Relaxed structures: B2S2Te

A uniaxial stress strained B2S2Te along [110]. Positive strain is tensile. Indices refer to the conventional cell of the ordered crystal (I41md). The atoms and the rest of the lattice relaxed, so that the only stress is the imposed one.

B2S2Te (I41md), -1.2% uniaxial strain along [110], relaxed in PBE (Quantum ESPRESSO):
{"group": "Fdd2", "cell": {"a": 8.742, "b": 8.877, "c": 8.751}, "sites": [["B", "16b", 0.1062, 0.3936, 0.3376], ["S", "16b", 0.1166, 0.1144, 0.869], ["Te", "8a", 0, 0, 0.2452]]}

B2S2Te (I41md), -2.4% uniaxial strain along [110], relaxed in PBE (Quantum ESPRESSO):
{"group": "Fdd2", "cell": {"a": 8.635, "b": 8.908, "c": 8.766}, "sites": [["B", "16b", 0.1063, 0.3935, 0.3375], ["S", "16b", 0.1183, 0.1137, 0.8692], ["Te", "8a", 0, 0, 0.2451]]}

B2S2Te (I41md), -3.6% uniaxial strain along [110], relaxed in PBE (Quantum ESPRESSO):
{"group": "Fdd2", "cell": {"a": 8.529, "b": 8.939, "c": 8.783}, "sites": [["B", "16b", 0.1063, 0.3933, 0.3373], ["S", "16b", 0.1199, 0.113, 0.8694], ["Te", "8a", 0, 0, 0.245]]}

B2S2Te (I41md), -3.6% uniaxial strain along [110], other dimensions held, relaxed in PBE (Quantum ESPRESSO):
{"group": "Fdd2", "cell": {"a": 8.529, "b": 8.848, "c": 8.737}, "sites": [["B", "16b", 0.1064, 0.3933, 0.3372], ["S", "16b", 0.1197, 0.1142, 0.8688], ["Te", "8a", 0, 0, 0.2463]]}
